Tetragonal Ti4IrAg3 from first principles

Ti4IrAg3 was modelled from Zr4IrCu3 (P4/mmm; itself made from CuZr by substitution) by replacing Zr by Ti, then replacing Cu by Ag.

Method
PBEsol: plane-wave DFT (VASP), gave the structure
MACE-MPA-0: machine-learned potential, relaxed for itself
SCAN: meta-GGA DFT (VASP), at the PBEsol geometry

Computing times, on virtual CPUs of a shared server
Method | k-points | One run
PBEsol (VASP) | 7×7×13 | 2.7 min on 2 CPUs
SCAN (VASP) | 7×7×13 | 5.5 min on 8 CPUs
MACE-MPA-0 | n/a | under 1 s on 1 CPU
One run is the wall time to compute the 8-atom cell from scratch, at fixed geometry with those k-points, plus any analysis of its bands, orbitals and charges, which differs between methods.

A machine-learned potential finds that this structure, once disturbed, distorts and gains at least 38 meV per atom. The density of states is a broadened average over interpolated bands, and can be 20% or more from the value at the Fermi level itself.

Properties
Property | PBEsol | MACE-MPA-0 | SCAN
Formation energy (eV/atom) | −0.138 | −0.120 | n/a
Volume per atom (Å³) | 16.19 | 16.92 | n/a
Density of states at E_F (states/eV per atom) | 1.29 | n/a | 1.11

It has no band gap in PBEsol, and the states at the Fermi level are mainly Ti d.

Stability
At 0 K, MACE-MPA-0 finds it unstable against strain.

Structure
data_Ti4IrAg3
_symmetry_space_group_name_H-M 'P4/mmm'
_symmetry_Int_Tables_number 123
_cell_length_a 6.643
_cell_length_b 6.643
_cell_length_c 2.936
_cell_angle_alpha 90
_cell_angle_beta 90
_cell_angle_gamma 90
loop_
_atom_site_label
_atom_site_fract_x
_atom_site_fract_y
_atom_site_fract_z
Ag1 0 0.5 0
Ag2 0 0 0
Ti1 0.2643 0.2643 0.5
Ir1 0.5 0.5 0